Relaxed structures: Ba3ZrTi2O9

In Ba3ZrTi2O9, every Zr atom was replaced by Sn or Hf. Each began in the structure of Ba3ZrTi2O9, and the atoms and the lattice relaxed within its symmetry.

Ba3ZrTi2O9 (P-3m1), relaxed in HSE06:
{"group": "P-3m1", "cell": {"a": 5.719, "c": 7.015}, "sites": [["Ba", "1a", 0, 0, 0], ["Ba", "2d", "1/3", "2/3", 0.6729], ["O", "3e", 0, 0.5, 0], ["O", "6i", 0.172, 0.3439, 0.3259], ["Ti", "2d", "1/3", "2/3", 0.1627], ["Zr", "1b", 0, 0, 0.5]]}

Ba3SnTi2O9 (P-3m1), relaxed in PBEsol:
{"group": "P-3m1", "cell": {"a": 5.684, "c": 6.965}, "sites": [["Ba", "1a", 0, 0, 0], ["Ba", "2d", "1/3", "2/3", 0.6698], ["O", "3e", 0, 0.5, 0], ["O", "6i", 0.171, 0.342, 0.327], ["Sn", "1b", 0, 0, 0.5], ["Ti", "2d", "1/3", "2/3", 0.163]]}

Ba3HfTi2O9 (P-3m1), relaxed in HSE06:
{"group": "P-3m1", "cell": {"a": 5.712, "c": 7.005}, "sites": [["Ba", "1a", 0, 0, 0], ["Ba", "2d", "1/3", "2/3", 0.6729], ["Hf", "1b", 0, 0, 0.5], ["O", "3e", 0, 0.5, 0], ["O", "6i", 0.1716, 0.3431, 0.3266], ["Ti", "2d", "1/3", "2/3", 0.1634]]}
